Relaxed structures from a DFT study of Re on Mo's site in MoTe2 (P63/mmc)

They can include metastable forms and reference structures, such as a clean host or a free molecule. Learned potentials proposed many of the starting structures, and made any amorphous part.

A periodic cell (Mo17ReTe36, charge +1), relaxed in r2SCAN+rVV10:
54
Lattice="10.6266 0 0 5.3133 9.2029 0 0 0 14.1809" pbc="T T T"
Te 3.549 4.08 1.741
Te 7.081 4.08 1.739
Te 5.312 7.136 1.739
Te 8.852 7.146 1.741
Te 1.752 1.014 1.769
Te 5.313 1.012 1.757
Te 8.877 1.018 1.77
Te 10.625 4.068 1.767
Te 12.4 7.146 1.75
Mo 3.53 2.038 3.545
Mo 7.088 2.04 3.546
Re 10.622 2.032 3.546
Mo 5.311 5.092 3.545
Mo 8.836 5.097 3.545
Mo 12.405 5.09 3.545
Mo 7.07 8.151 3.545
Mo 10.618 8.157 3.545
Mo 14.176 8.158 3.546
Te 1.753 1.012 5.322
Te 5.314 1.011 5.334
Te 8.877 1.017 5.322
Te 3.549 4.079 5.349
Te 10.625 4.065 5.32
Te 8.852 7.145 5.349
Te 12.4 7.144 5.34
Te 7.081 4.08 5.352
Te 5.313 7.135 5.351
Te 3.539 2.028 8.843
Te 7.082 2.029 8.843
Te 10.624 2.03 8.845
Te 5.311 5.097 8.846
Te 8.853 5.098 8.843
Te 12.396 5.097 8.844
Te 7.081 8.166 8.845
Te 10.624 8.165 8.844
Te 14.166 8.165 8.844
Mo 1.774 1.013 10.636
Mo 5.316 1.013 10.636
Mo 8.858 1.012 10.636
Mo 3.544 4.078 10.636
Mo 7.088 4.079 10.635
Mo 10.629 4.08 10.635
Mo 5.316 7.149 10.636
Mo 8.858 7.148 10.636
Mo 12.401 7.148 10.636
Te 3.539 2.028 12.428
Te 7.082 2.029 12.428
Te 10.624 2.03 12.427
Te 5.311 5.096 12.426
Te 8.853 5.096 12.427
Te 12.395 5.096 12.427
Te 7.081 8.165 12.428
Te 10.624 8.165 12.427
Te 14.166 8.165 12.428

A periodic cell (Mo17ReTe36, charge -1), relaxed in r2SCAN+rVV10:
54
Lattice="10.6266 0 0 5.3133 9.2029 0 0 0 14.1809" pbc="T T T"
Te 10.621 4.178 1.645
Te 5.292 1.045 1.745
Te 5.3 7.093 1.712
Te 8.873 7.148 1.749
Te 12.359 7.166 1.735
Te 3.503 4.083 1.787
Te 7.099 4.091 1.776
Te 1.646 0.998 1.878
Te 8.944 1.005 1.884
Mo 7.05 2.044 3.55
Mo 7.054 8.006 3.549
Mo 14.159 8.004 3.548
Mo 3.524 2.025 3.553
Re 10.606 2.369 3.553
Mo 5.296 5.111 3.551
Mo 8.937 5.103 3.551
Mo 12.292 5.13 3.55
Mo 10.615 8.211 3.551
Te 1.645 0.996 5.226
Te 8.942 1 5.215
Te 3.503 4.084 5.317
Te 7.101 4.091 5.325
Te 5.296 1.047 5.358
Te 5.299 7.095 5.386
Te 8.872 7.149 5.352
Te 12.364 7.169 5.364
Te 10.624 4.179 5.456
Te 3.539 2.036 8.841
Te 7.084 2.035 8.845
Te 10.624 2.039 8.842
Te 5.312 5.097 8.843
Te 8.85 5.107 8.847
Te 12.398 5.109 8.848
Te 7.083 8.176 8.847
Te 10.624 8.178 8.846
Te 14.173 8.177 8.848
Mo 1.773 1.026 10.641
Mo 5.316 1.021 10.641
Mo 8.862 1.025 10.643
Mo 3.549 4.083 10.64
Mo 7.085 4.083 10.641
Mo 10.629 4.085 10.639
Mo 5.319 7.146 10.639
Mo 8.863 7.159 10.641
Mo 12.402 7.164 10.639
Te 3.538 2.038 12.439
Te 7.084 2.037 12.44
Te 10.626 2.041 12.44
Te 5.312 5.098 12.439
Te 8.852 5.106 12.432
Te 12.398 5.109 12.429
Te 7.083 8.175 12.433
Te 10.628 8.177 12.438
Te 14.172 8.173 12.433

A periodic cell (Mo17ReTe36, atomic moments summing to 1 μB), relaxed in r2SCAN+rVV10:
54
Lattice="10.6266 0 0 5.3133 9.2029 0 0 0 14.1809" pbc="T T T"
Te 5.303 1.019 1.747
Te 10.625 4.128 1.703
Te 5.307 7.112 1.721
Te 8.866 7.139 1.742
Te 12.377 7.146 1.74
Te 1.701 1.002 1.829
Te 8.902 1.004 1.827
Te 3.532 4.076 1.762
Te 7.092 4.082 1.757
Mo 3.537 2.03 3.547
Mo 7.06 2.041 3.546
Re 10.607 2.213 3.546
Mo 5.309 5.098 3.547
Mo 8.89 5.095 3.546
Mo 12.354 5.102 3.546
Mo 7.066 8.058 3.546
Mo 14.164 8.063 3.545
Mo 10.615 8.175 3.547
Te 1.701 1.001 5.264
Te 5.304 1.019 5.346
Te 8.901 1.002 5.265
Te 3.532 4.076 5.33
Te 7.093 4.082 5.335
Te 10.627 4.129 5.389
Te 5.307 7.112 5.37
Te 8.866 7.139 5.351
Te 12.378 7.146 5.351
Te 3.538 2.026 8.841
Te 7.082 2.025 8.841
Te 10.624 2.027 8.842
Te 5.311 5.091 8.843
Te 8.852 5.095 8.844
Te 12.397 5.095 8.845
Te 7.082 8.164 8.844
Te 10.624 8.164 8.844
Te 14.168 8.163 8.844
Mo 1.773 1.012 10.637
Mo 5.316 1.01 10.636
Mo 8.859 1.011 10.636
Mo 3.546 4.074 10.637
Mo 7.087 4.074 10.636
Mo 10.629 4.076 10.636
Mo 5.317 7.141 10.636
Mo 8.859 7.146 10.637
Mo 12.401 7.146 10.636
Te 3.539 2.026 12.432
Te 7.083 2.026 12.432
Te 10.624 2.028 12.431
Te 5.311 5.092 12.43
Te 8.852 5.093 12.428
Te 12.397 5.094 12.428
Te 7.082 8.163 12.429
Te 10.625 8.163 12.43
Te 14.169 8.162 12.428

A periodic cell (Mo37ReTe76, charge +1), relaxed in r2SCAN+rVV10:
114
Lattice="-12.3977 -9.2029 0 -14.1688 6.1353 0 -7.0844 0 -14.1809" pbc="T T T"
Te -17.725 -8.172 -12.414
Te -26.574 -5.11 -12.433
Te -23.033 -5.108 -12.438
Te -19.482 -5.129 -12.413
Te -15.931 -5.109 -12.437
Te -21.254 -2.051 -12.433
Te -17.709 -2.051 -12.433
Te -28.344 -2.042 -12.434
Te -24.802 -2.043 -12.432
Te -14.164 -2.042 -12.431
Te -10.62 -2.041 -12.432
Te -26.563 1.028 -12.432
Te -23.023 1.018 -12.432
Te -19.482 1.015 -12.43
Te -15.94 1.022 -12.43
Te -12.393 1.026 -12.431
Te -8.84 1.033 -12.414
Te -21.253 4.081 -12.437
Te -17.715 4.09 -12.433
Re -19.482 -7.158 -10.635
Mo -15.946 -7.148 -10.635
Mo -28.346 -4.087 -10.636
Mo -24.801 -4.089 -10.637
Mo -21.261 -4.099 -10.635
Mo -17.704 -4.1 -10.635
Mo -14.166 -4.088 -10.635
Mo -26.575 -1.018 -10.637
Mo -23.026 -1.029 -10.636
Mo -19.482 -1.033 -10.635
Mo -15.94 -1.028 -10.635
Mo -12.391 -1.019 -10.636
Mo -8.843 -1.021 -10.635
Mo -24.789 2.049 -10.636
Mo -21.253 2.041 -10.635
Mo -17.715 2.046 -10.635
Mo -14.165 2.048 -10.636
Mo -10.621 2.056 -10.635
Mo -19.492 5.112 -10.636
Te -17.725 -8.172 -8.856
Te -19.482 -5.13 -8.856
Te -8.839 1.032 -8.855
Te -23.035 -5.107 -8.833
Te -15.931 -5.108 -8.833
Te -12.393 -5.108 -8.841
Te -17.71 -2.051 -8.837
Te -28.343 -2.042 -8.839
Te -24.803 -2.043 -8.842
Te -21.255 -2.049 -8.838
Te -14.164 -2.042 -8.839
Te -10.621 -2.042 -8.839
Te -23.023 1.017 -8.839
Te -19.481 1.015 -8.84
Te -15.94 1.022 -8.841
Te -12.393 1.025 -8.838
Te -21.252 4.081 -8.834
Te -17.715 4.09 -8.838
Te -14.175 4.093 -8.84
Te -19.482 -7.157 -5.337
Te -15.941 -7.157 -5.341
Te -12.398 -7.158 -5.344
Te -24.796 -4.091 -5.341
Te -21.253 -4.089 -5.34
Te -17.712 -4.09 -5.34
Te -14.169 -4.088 -5.342
Te -10.625 -4.089 -5.343
Te -23.024 -1.022 -5.342
Te -19.482 -1.022 -5.341
Te -15.94 -1.022 -5.341
Te -12.396 -1.023 -5.341
Te -8.854 -1.021 -5.339
Te -5.313 -1.021 -5.34
Te -21.254 2.045 -5.341
Te -17.712 2.046 -5.342
Te -14.168 2.046 -5.342
Te -10.624 2.044 -5.341
Te -15.941 5.112 -5.342
Mo -14.168 -8.179 -3.547
Mo -23.024 -5.112 -3.545
Mo -19.482 -5.112 -3.543
Mo -15.939 -5.112 -3.546
Mo -12.397 -5.112 -3.548
Mo -8.856 -5.113 -3.545
Mo -24.796 -2.045 -3.547
Mo -21.253 -2.044 -3.545
Mo -17.711 -2.044 -3.545
Mo -14.168 -2.044 -3.545
Mo -10.625 -2.045 -3.545
Mo -7.083 -2.045 -3.545
Mo -19.481 1.023 -3.546
Mo -15.94 1.023 -3.546
Mo -12.396 1.023 -3.546
Mo -8.854 1.023 -3.542
Mo -5.312 1.024 -3.543
Mo -17.711 4.091 -3.545
Mo -14.169 4.091 -3.545
Te -12.397 -7.157 -1.752
Te -24.796 -4.089 -1.75
Te -14.167 -4.091 -1.75
Te -7.084 -4.091 -1.75
Te -17.711 2.046 -1.75
Te -14.169 2.045 -1.75
Te -15.939 -7.156 -1.749
Te -21.254 -4.089 -1.749
Te -17.71 -4.089 -1.749
Te -10.627 -4.091 -1.75
Te -23.027 -1.023 -1.749
Te -19.483 -1.021 -1.749
Te -15.941 -1.021 -1.749
Te -12.397 -1.022 -1.75
Te -8.855 -1.023 -1.748
Te -5.313 -1.022 -1.748
Te -10.627 2.046 -1.748
Te -7.083 2.046 -1.746
Te -15.94 5.115 -1.75

A periodic cell (Mo37ReTe76, charge -1), relaxed in r2SCAN+rVV10:
114
Lattice="-12.3977 -9.2029 0 -14.1688 6.1353 0 -7.0844 0 -14.1809" pbc="T T T"
Te -19.499 -5.031 -12.536
Te -10.662 -2.087 -12.464
Te -21.268 4.025 -12.452
Te -17.7 4.052 -12.466
Te -26.57 -5.131 -12.412
Te -23.017 -5.127 -12.432
Te -15.979 -5.132 -12.433
Te -28.389 -2.069 -12.439
Te -24.825 -2.062 -12.439
Te -14.17 -2.062 -12.428
Te -21.275 -2.042 -12.422
Te -17.715 -2.048 -12.422
Te -26.609 0.989 -12.427
Te -23.059 1.006 -12.423
Te -19.48 1.011 -12.43
Te -15.93 1.005 -12.435
Te -12.374 1.004 -12.441
Te -17.83 -8.213 -12.319
Te -8.767 0.99 -12.317
Mo -15.961 -7.167 -10.635
Re -19.493 -6.85 -10.636
Mo -28.372 -4.11 -10.634
Mo -24.789 -4.092 -10.636
Mo -21.212 -4.106 -10.636
Mo -17.782 -4.111 -10.636
Mo -14.204 -4.106 -10.636
Mo -8.885 -1.201 -10.634
Mo -26.609 -1.062 -10.636
Mo -23.065 -1.039 -10.636
Mo -19.491 -1.025 -10.636
Mo -15.931 -1.033 -10.636
Mo -12.386 -1.039 -10.635
Mo -24.852 2.032 -10.634
Mo -21.264 2.011 -10.635
Mo -17.688 2.038 -10.635
Mo -14.153 2.009 -10.635
Mo -10.638 2.041 -10.636
Mo -19.479 4.936 -10.635
Te -17.83 -8.213 -8.951
Te -8.767 0.992 -8.954
Te -21.275 -2.043 -8.85
Te -17.716 -2.048 -8.85
Te -14.171 4.072 -8.857
Te -23.018 -5.126 -8.84
Te -15.979 -5.131 -8.839
Te -12.441 -5.148 -8.844
Te -28.388 -2.068 -8.831
Te -24.825 -2.062 -8.834
Te -14.172 -2.062 -8.843
Te -10.663 -2.087 -8.805
Te -23.058 1.004 -8.848
Te -19.48 1.008 -8.841
Te -15.93 1.005 -8.836
Te -12.373 1.004 -8.83
Te -21.267 4.023 -8.817
Te -17.701 4.051 -8.804
Te -19.499 -5.032 -8.737
Te -19.48 -7.156 -5.343
Te -15.944 -7.157 -5.348
Te -12.399 -7.157 -5.343
Te -24.796 -4.091 -5.34
Te -21.257 -4.085 -5.338
Te -17.708 -4.086 -5.339
Te -14.169 -4.089 -5.342
Te -10.627 -4.092 -5.344
Te -23.025 -1.023 -5.342
Te -19.484 -1.022 -5.341
Te -15.941 -1.022 -5.343
Te -12.397 -1.022 -5.346
Te -8.852 -1.02 -5.345
Te -5.311 -1.02 -5.343
Te -21.254 2.04 -5.344
Te -17.711 2.044 -5.342
Te -14.167 2.047 -5.343
Te -10.621 2.047 -5.348
Te -15.938 5.112 -5.341
Mo -10.626 -2.044 -3.55
Mo -14.172 -8.178 -3.547
Mo -23.025 -5.114 -3.543
Mo -19.482 -5.112 -3.546
Mo -15.939 -5.116 -3.545
Mo -12.398 -5.112 -3.544
Mo -8.856 -5.116 -3.545
Mo -24.797 -2.044 -3.545
Mo -21.256 -2.042 -3.54
Mo -17.711 -2.042 -3.541
Mo -14.17 -2.042 -3.546
Mo -7.084 -2.048 -3.548
Mo -19.483 1.023 -3.544
Mo -15.939 1.023 -3.546
Mo -12.395 1.022 -3.549
Mo -8.853 1.026 -3.545
Mo -5.312 1.025 -3.543
Mo -17.711 4.09 -3.545
Mo -14.169 4.089 -3.543
Te -10.624 -4.087 -1.75
Te -8.853 -1.023 -1.752
Te -15.937 -7.158 -1.742
Te -12.399 -7.157 -1.747
Te -24.796 -4.089 -1.745
Te -21.252 -4.09 -1.746
Te -17.709 -4.091 -1.747
Te -14.17 -4.087 -1.749
Te -7.085 -4.091 -1.748
Te -23.031 -1.023 -1.741
Te -19.484 -1.02 -1.744
Te -15.939 -1.02 -1.745
Te -12.395 -1.021 -1.75
Te -5.314 -1.022 -1.749
Te -17.71 2.045 -1.748
Te -14.166 2.042 -1.747
Te -10.627 2.043 -1.748
Te -7.082 2.047 -1.746
Te -15.94 5.116 -1.747

A periodic cell (Mo37ReTe76, atomic moments summing to 1 μB), relaxed in r2SCAN+rVV10:
114
Lattice="-12.3977 -9.2029 0 -14.1688 6.1353 0 -7.0844 0 -14.1809" pbc="T T T"
Te -19.487 -5.048 -12.474
Te -10.645 -2.055 -12.452
Te -21.258 4.066 -12.452
Te -17.7 4.08 -12.451
Te -17.777 -8.18 -12.357
Te -26.568 -5.106 -12.421
Te -23.02 -5.102 -12.434
Te -15.953 -5.104 -12.433
Te -28.365 -2.043 -12.436
Te -24.813 -2.037 -12.436
Te -21.264 -2.026 -12.431
Te -17.708 -2.029 -12.429
Te -14.164 -2.038 -12.427
Te -26.586 1.021 -12.429
Te -23.041 1.027 -12.427
Te -19.477 1.031 -12.429
Te -15.927 1.028 -12.434
Te -12.38 1.028 -12.437
Te -8.799 1.022 -12.356
Mo -15.944 -7.141 -10.635
Re -19.488 -6.963 -10.636
Mo -28.358 -4.084 -10.635
Mo -24.79 -4.074 -10.637
Mo -21.236 -4.078 -10.636
Mo -17.738 -4.081 -10.636
Mo -14.184 -4.085 -10.634
Mo -8.866 -1.12 -10.635
Mo -26.591 -1.028 -10.636
Mo -23.044 -1.019 -10.637
Mo -19.485 -1.013 -10.637
Mo -15.933 -1.012 -10.635
Mo -12.384 -1.015 -10.635
Mo -21.257 2.043 -10.636
Mo -14.154 2.04 -10.635
Mo -24.823 2.053 -10.635
Mo -17.692 2.054 -10.636
Mo -10.634 2.066 -10.636
Mo -19.48 5.016 -10.636
Te -17.778 -8.18 -8.914
Te -8.799 1.023 -8.915
Te -14.168 4.097 -8.851
Te -23.021 -5.1 -8.838
Te -15.955 -5.104 -8.837
Te -12.416 -5.116 -8.84
Te -19.488 -5.047 -8.797
Te -10.644 -2.055 -8.818
Te -28.364 -2.043 -8.834
Te -24.812 -2.037 -8.837
Te -21.265 -2.026 -8.843
Te -17.709 -2.028 -8.843
Te -14.165 -2.038 -8.841
Te -23.04 1.026 -8.845
Te -19.476 1.027 -8.843
Te -15.927 1.027 -8.837
Te -12.379 1.028 -8.833
Te -21.257 4.066 -8.82
Te -17.701 4.08 -8.82
Te -19.481 -7.157 -5.341
Te -15.943 -7.158 -5.343
Te -12.399 -7.158 -5.342
Te -24.796 -4.091 -5.341
Te -21.255 -4.087 -5.339
Te -17.71 -4.088 -5.34
Te -14.17 -4.089 -5.341
Te -10.626 -4.091 -5.342
Te -23.025 -1.023 -5.341
Te -19.483 -1.022 -5.341
Te -15.94 -1.022 -5.342
Te -12.398 -1.023 -5.342
Te -8.854 -1.02 -5.342
Te -5.312 -1.02 -5.341
Te -21.254 2.042 -5.341
Te -17.711 2.045 -5.341
Te -14.168 2.046 -5.342
Te -10.622 2.045 -5.343
Te -15.94 5.112 -5.341
Mo -14.17 -8.179 -3.546
Mo -23.024 -5.113 -3.544
Mo -19.482 -5.112 -3.545
Mo -15.939 -5.114 -3.545
Mo -12.397 -5.112 -3.545
Mo -8.856 -5.114 -3.544
Mo -24.796 -2.045 -3.546
Mo -21.255 -2.043 -3.543
Mo -17.711 -2.044 -3.544
Mo -14.169 -2.043 -3.545
Mo -10.625 -2.044 -3.547
Mo -7.084 -2.046 -3.546
Mo -19.482 1.022 -3.545
Mo -15.939 1.023 -3.546
Mo -12.395 1.023 -3.547
Mo -8.853 1.024 -3.544
Mo -5.312 1.024 -3.543
Mo -17.711 4.091 -3.545
Mo -14.168 4.09 -3.544
Te -14.169 -4.089 -1.75
Te -10.626 -4.089 -1.75
Te -8.854 -1.023 -1.75
Te -15.938 -7.157 -1.746
Te -12.398 -7.157 -1.749
Te -24.796 -4.089 -1.748
Te -21.253 -4.09 -1.749
Te -17.711 -4.09 -1.749
Te -7.084 -4.091 -1.749
Te -23.029 -1.024 -1.746
Te -19.483 -1.021 -1.748
Te -15.94 -1.021 -1.748
Te -12.397 -1.022 -1.75
Te -5.314 -1.023 -1.749
Te -17.711 2.045 -1.75
Te -14.168 2.043 -1.749
Te -10.626 2.044 -1.75
Te -7.083 2.047 -1.747
Te -15.94 5.114 -1.748

A periodic cell (Mo17ReTe36, charge +1), relaxed in HSE06:
54
Lattice="10.6266 0 0 5.3133 9.2029 0 0 0 14.1809" pbc="T T T"
Te 1.751 1.013 1.791
Te 5.312 1.011 1.778
Te 8.877 1.017 1.792
Te 3.548 4.079 1.762
Te 7.08 4.08 1.76
Te 10.624 4.067 1.789
Te 5.311 7.136 1.761
Te 8.851 7.145 1.763
Te 12.399 7.145 1.772
Mo 3.53 2.039 3.545
Mo 7.089 2.04 3.546
Re 10.622 2.033 3.547
Mo 5.311 5.092 3.545
Mo 8.836 5.097 3.545
Mo 12.405 5.09 3.545
Mo 7.07 8.151 3.545
Mo 10.618 8.158 3.545
Mo 14.176 8.159 3.546
Te 1.752 1.012 5.301
Te 5.312 1.01 5.312
Te 8.876 1.016 5.3
Te 3.548 4.078 5.327
Te 7.08 4.079 5.33
Te 10.624 4.064 5.298
Te 5.312 7.135 5.329
Te 8.852 7.144 5.327
Te 12.399 7.144 5.319
Te 3.539 2.029 8.865
Te 7.083 2.03 8.865
Te 10.625 2.03 8.867
Te 5.312 5.097 8.867
Te 8.854 5.098 8.865
Te 12.396 5.098 8.866
Te 7.082 8.166 8.866
Te 10.625 8.165 8.866
Te 14.167 8.166 8.866
Mo 1.773 1.012 10.636
Mo 5.315 1.012 10.636
Mo 8.858 1.012 10.636
Mo 3.544 4.078 10.636
Mo 7.088 4.078 10.635
Mo 10.629 4.08 10.635
Mo 5.315 7.148 10.636
Mo 8.858 7.147 10.636
Mo 12.401 7.147 10.636
Te 3.54 2.029 12.407
Te 7.083 2.03 12.406
Te 10.625 2.03 12.405
Te 5.312 5.097 12.404
Te 8.854 5.097 12.405
Te 12.396 5.097 12.405
Te 7.082 8.165 12.406
Te 10.625 8.165 12.405
Te 14.167 8.165 12.406

A periodic cell (Mo17ReTe36, charge -1), relaxed in HSE06:
54
Lattice="10.6266 0 0 5.3133 9.2029 0 0 0 14.1809" pbc="T T T"
Te 10.619 4.186 1.672
Te 5.3 7.09 1.744
Te 5.295 1.044 1.766
Te 3.5 4.079 1.808
Te 7.101 4.085 1.802
Te 8.871 7.152 1.769
Te 12.358 7.17 1.758
Te 1.635 0.995 1.905
Te 8.952 1.001 1.909
Mo 14.16 8.001 3.549
Mo 3.525 2.022 3.551
Mo 7.054 2.037 3.551
Re 10.605 2.39 3.551
Mo 5.296 5.103 3.551
Mo 8.93 5.113 3.551
Mo 12.298 5.136 3.55
Mo 7.055 8 3.55
Mo 10.612 8.215 3.551
Te 1.636 0.995 5.197
Te 8.953 0.999 5.192
Te 5.295 1.045 5.335
Te 3.5 4.079 5.294
Te 7.102 4.084 5.3
Te 8.871 7.153 5.332
Te 12.36 7.171 5.342
Te 10.62 4.189 5.43
Te 5.299 7.09 5.356
Te 3.539 2.036 8.864
Te 7.086 2.036 8.866
Te 10.625 2.039 8.865
Te 5.313 5.099 8.866
Te 8.852 5.107 8.871
Te 12.4 5.109 8.871
Te 7.084 8.175 8.869
Te 10.626 8.178 8.868
Te 14.172 8.176 8.869
Mo 1.772 1.023 10.641
Mo 5.316 1.021 10.641
Mo 8.862 1.023 10.642
Mo 3.548 4.083 10.64
Mo 7.085 4.083 10.641
Mo 10.63 4.085 10.64
Mo 5.318 7.148 10.64
Mo 8.861 7.158 10.641
Mo 12.401 7.161 10.64
Te 3.539 2.038 12.417
Te 7.086 2.037 12.417
Te 10.627 2.04 12.417
Te 5.313 5.1 12.414
Te 8.853 5.106 12.409
Te 12.4 5.109 12.408
Te 7.084 8.175 12.412
Te 10.628 8.177 12.414
Te 14.172 8.174 12.412

A periodic cell (Mo17ReTe36, net moment 1 μB), relaxed in HSE06:
54
Lattice="10.6266 0 0 5.3133 9.2029 0 0 0 14.1809" pbc="T T T"
Te 10.634 4.128 1.723
Te 5.313 7.107 1.745
Te 1.701 0.998 1.85
Te 5.308 1.016 1.77
Te 8.911 1.001 1.848
Te 3.538 4.074 1.784
Te 7.102 4.079 1.777
Te 8.872 7.137 1.759
Te 12.383 7.144 1.756
Mo 3.539 2.028 3.545
Mo 7.072 2.038 3.545
Re 10.614 2.214 3.547
Mo 5.321 5.091 3.545
Mo 8.898 5.098 3.546
Mo 12.362 5.106 3.545
Mo 7.078 8.058 3.544
Mo 14.167 8.063 3.543
Mo 10.624 8.169 3.545
Te 1.702 0.999 5.241
Te 8.911 0.999 5.241
Te 5.308 1.016 5.319
Te 3.538 4.074 5.306
Te 7.102 4.078 5.314
Te 5.313 7.107 5.342
Te 8.872 7.138 5.331
Te 12.385 7.145 5.333
Te 10.634 4.13 5.366
Te 3.538 2.026 8.862
Te 7.084 2.026 8.863
Te 10.625 2.027 8.863
Te 5.311 5.091 8.864
Te 8.852 5.095 8.866
Te 12.397 5.096 8.865
Te 7.082 8.163 8.864
Te 10.625 8.165 8.866
Te 14.169 8.163 8.865
Mo 1.772 1.01 10.636
Mo 5.315 1.01 10.636
Mo 8.859 1.01 10.636
Mo 3.545 4.073 10.635
Mo 7.086 4.073 10.636
Mo 10.629 4.075 10.634
Mo 5.316 7.14 10.635
Mo 8.858 7.145 10.636
Mo 12.401 7.145 10.635
Te 3.539 2.026 12.409
Te 7.084 2.026 12.409
Te 10.625 2.028 12.408
Te 5.311 5.091 12.407
Te 8.853 5.094 12.405
Te 12.397 5.095 12.405
Te 7.082 8.162 12.406
Te 10.626 8.164 12.406
Te 14.169 8.162 12.406

A periodic cell (Mo17ReTe36, charge +1), relaxed in DD-RSH-CAM:
54
Lattice="10.6266 0 0 5.3133 9.2029 0 0 0 14.1809" pbc="T T T"
Te 1.751 1.013 1.787
Te 5.312 1.011 1.774
Te 8.877 1.018 1.788
Te 3.548 4.079 1.758
Te 7.08 4.08 1.756
Te 10.625 4.068 1.785
Te 5.311 7.136 1.757
Te 8.852 7.146 1.759
Te 12.4 7.145 1.768
Mo 3.53 2.039 3.545
Mo 7.089 2.04 3.546
Re 10.622 2.033 3.547
Mo 5.311 5.092 3.545
Mo 8.836 5.097 3.545
Mo 12.405 5.09 3.545
Mo 7.07 8.151 3.545
Mo 10.618 8.158 3.545
Mo 14.176 8.159 3.546
Te 1.752 1.012 5.304
Te 5.313 1.011 5.316
Te 8.876 1.017 5.304
Te 3.549 4.078 5.332
Te 7.081 4.079 5.334
Te 10.625 4.065 5.302
Te 5.312 7.135 5.333
Te 8.852 7.144 5.332
Te 12.399 7.144 5.322
Te 3.539 2.029 8.861
Te 7.083 2.029 8.861
Te 10.625 2.03 8.863
Te 5.311 5.097 8.863
Te 8.853 5.098 8.861
Te 12.396 5.098 8.862
Te 7.082 8.166 8.862
Te 10.625 8.165 8.862
Te 14.167 8.166 8.862
Mo 1.773 1.012 10.636
Mo 5.315 1.012 10.636
Mo 8.858 1.012 10.636
Mo 3.544 4.078 10.636
Mo 7.088 4.079 10.635
Mo 10.629 4.08 10.635
Mo 5.315 7.148 10.636
Mo 8.858 7.147 10.636
Mo 12.401 7.147 10.636
Te 3.54 2.029 12.411
Te 7.083 2.029 12.41
Te 10.625 2.03 12.409
Te 5.311 5.096 12.408
Te 8.854 5.097 12.409
Te 12.396 5.097 12.409
Te 7.082 8.165 12.41
Te 10.625 8.165 12.409
Te 14.167 8.165 12.41

A periodic cell (Mo17ReTe36, charge -1), relaxed in DD-RSH-CAM:
54
Lattice="10.6266 0 0 5.3133 9.2029 0 0 0 14.1809" pbc="T T T"
Te 10.621 4.177 1.663
Te 5.299 7.093 1.729
Te 5.292 1.045 1.763
Te 3.502 4.082 1.805
Te 7.098 4.091 1.794
Te 8.872 7.148 1.767
Te 12.358 7.166 1.753
Te 1.646 0.998 1.896
Te 8.943 1.004 1.901
Mo 7.05 2.045 3.55
Mo 7.055 8.007 3.549
Mo 14.159 8.005 3.548
Mo 3.525 2.026 3.553
Re 10.606 2.37 3.553
Mo 5.296 5.111 3.551
Mo 8.938 5.104 3.551
Mo 12.292 5.13 3.551
Mo 10.615 8.212 3.551
Te 1.644 0.996 5.208
Te 8.941 1 5.197
Te 5.295 1.046 5.34
Te 3.502 4.083 5.299
Te 7.1 4.09 5.307
Te 8.872 7.149 5.334
Te 12.363 7.168 5.346
Te 10.623 4.179 5.439
Te 5.299 7.094 5.368
Te 3.539 2.036 8.859
Te 7.085 2.036 8.862
Te 10.625 2.039 8.86
Te 5.312 5.097 8.861
Te 8.851 5.107 8.865
Te 12.399 5.109 8.865
Te 7.084 8.176 8.865
Te 10.625 8.178 8.864
Te 14.173 8.177 8.865
Mo 1.772 1.025 10.641
Mo 5.316 1.02 10.641
Mo 8.862 1.025 10.643
Mo 3.548 4.083 10.64
Mo 7.084 4.083 10.641
Mo 10.629 4.084 10.639
Mo 5.319 7.145 10.639
Mo 8.862 7.158 10.641
Mo 12.401 7.163 10.639
Te 3.539 2.038 12.421
Te 7.085 2.037 12.422
Te 10.627 2.042 12.423
Te 5.312 5.099 12.421
Te 8.853 5.106 12.415
Te 12.399 5.11 12.412
Te 7.083 8.175 12.415
Te 10.629 8.177 12.42
Te 14.173 8.173 12.415

A periodic cell (Mo17ReTe36, net moment 1 μB), relaxed in DD-RSH-CAM:
54
Lattice="10.6266 0 0 5.3133 9.2029 0 0 0 14.1809" pbc="T T T"
Te 10.634 4.128 1.719
Te 5.313 7.107 1.741
Te 1.701 0.999 1.846
Te 5.308 1.016 1.766
Te 8.912 1.001 1.844
Te 3.538 4.074 1.78
Te 7.102 4.079 1.773
Te 8.872 7.138 1.755
Te 12.383 7.144 1.752
Mo 3.539 2.028 3.545
Mo 7.072 2.038 3.545
Re 10.614 2.214 3.547
Mo 5.321 5.091 3.545
Mo 8.898 5.098 3.546
Mo 12.362 5.106 3.545
Mo 7.078 8.058 3.544
Mo 14.167 8.063 3.543
Mo 10.624 8.169 3.545
Te 1.702 0.999 5.245
Te 8.911 0.999 5.245
Te 5.309 1.016 5.324
Te 3.538 4.074 5.31
Te 7.103 4.078 5.318
Te 5.313 7.107 5.346
Te 8.872 7.138 5.335
Te 12.386 7.145 5.337
Te 10.634 4.13 5.37
Te 3.538 2.025 8.858
Te 7.083 2.025 8.858
Te 10.624 2.027 8.859
Te 5.311 5.09 8.86
Te 8.852 5.095 8.861
Te 12.397 5.095 8.861
Te 7.082 8.163 8.861
Te 10.624 8.165 8.862
Te 14.169 8.163 8.861
Mo 1.772 1.01 10.636
Mo 5.315 1.01 10.636
Mo 8.859 1.01 10.636
Mo 3.545 4.073 10.635
Mo 7.086 4.073 10.636
Mo 10.629 4.075 10.634
Mo 5.316 7.14 10.635
Mo 8.858 7.145 10.636
Mo 12.401 7.145 10.635
Te 3.539 2.026 12.413
Te 7.083 2.025 12.413
Te 10.625 2.028 12.412
Te 5.311 5.091 12.411
Te 8.853 5.094 12.409
Te 12.397 5.094 12.409
Te 7.082 8.162 12.41
Te 10.626 8.163 12.41
Te 14.169 8.161 12.41
